Relaxed structures: TiGa

In TiGa, every Ti atom was replaced by Mn or Ta. Each began in the structure of TiGa, and the atoms and the lattice relaxed within its symmetry.

TiGa (P4/mmm), relaxed in PW91 (GPAW):
{"group": "P4/mmm", "cell": {"a": 2.818, "c": 3.971}, "sites": [["Ga", "1a", 0, 0, 0], ["Ti", "1d", 0.5, 0.5, 0.5]]}

TiGa (P4/mmm), relaxed in optB88-vdW (SIESTA):
{"group": "P4/mmm", "cell": {"a": 2.818, "c": 3.972}, "sites": [["Ga", "1a", 0, 0, 0], ["Ti", "1d", 0.5, 0.5, 0.5]]}

MnGa (P4/mmm), spin-polarized, relaxed in PW91 (GPAW):
{"group": "P4/mmm", "cell": {"a": 2.717, "c": 3.653}, "sites": [["Ga", "1a", 0, 0, 0], ["Mn", "1d", 0.5, 0.5, 0.5]]}

MnGa (P4/mmm), spin-polarized, relaxed in optB88-vdW (SIESTA):
{"group": "P4/mmm", "cell": {"a": 2.713, "c": 3.656}, "sites": [["Ga", "1a", 0, 0, 0], ["Mn", "1d", 0.5, 0.5, 0.5]]}

TaGa (P4/mmm), unstable to distortion according to a learned potential, relaxed in PBE (VASP):
{"group": "P4/mmm", "cell": {"a": 2.845, "c": 4.124}, "sites": [["Ga", "1a", 0, 0, 0], ["Ta", "1d", 0.5, 0.5, 0.5]]}

TaGa (P4/mmm), unstable to distortion according to a learned potential, relaxed in PW91 (GPAW):
{"group": "P4/mmm", "cell": {"a": 2.847, "c": 4.134}, "sites": [["Ga", "1a", 0, 0, 0], ["Ta", "1d", 0.5, 0.5, 0.5]]}

TaGa (P4/mmm), unstable to distortion according to a learned potential, relaxed in optB88-vdW (SIESTA):
{"group": "P4/mmm", "cell": {"a": 2.842, "c": 4.134}, "sites": [["Ga", "1a", 0, 0, 0], ["Ta", "1d", 0.5, 0.5, 0.5]]}

MnGa (P4/mmm), held on the lattice of TiGa, spin-polarized, relaxed in PBE (VASP):
{"group": "P4/mmm", "cell": {"a": 2.816, "c": 3.976}, "sites": [["Ga", "1a", 0, 0, 0], ["Mn", "1d", 0.5, 0.5, 0.5]]}

MnGa (P4/mmm), held on the lattice of TiGa, spin-polarized, relaxed in PW91 (GPAW):
{"group": "P4/mmm", "cell": {"a": 2.818, "c": 3.971}, "sites": [["Ga", "1a", 0, 0, 0], ["Mn", "1d", 0.5, 0.5, 0.5]]}

MnGa (P4/mmm), held on the lattice of TiGa, spin-polarized, relaxed in optB88-vdW (SIESTA):
{"group": "P4/mmm", "cell": {"a": 2.818, "c": 3.972}, "sites": [["Ga", "1a", 0, 0, 0], ["Mn", "1d", 0.5, 0.5, 0.5]]}
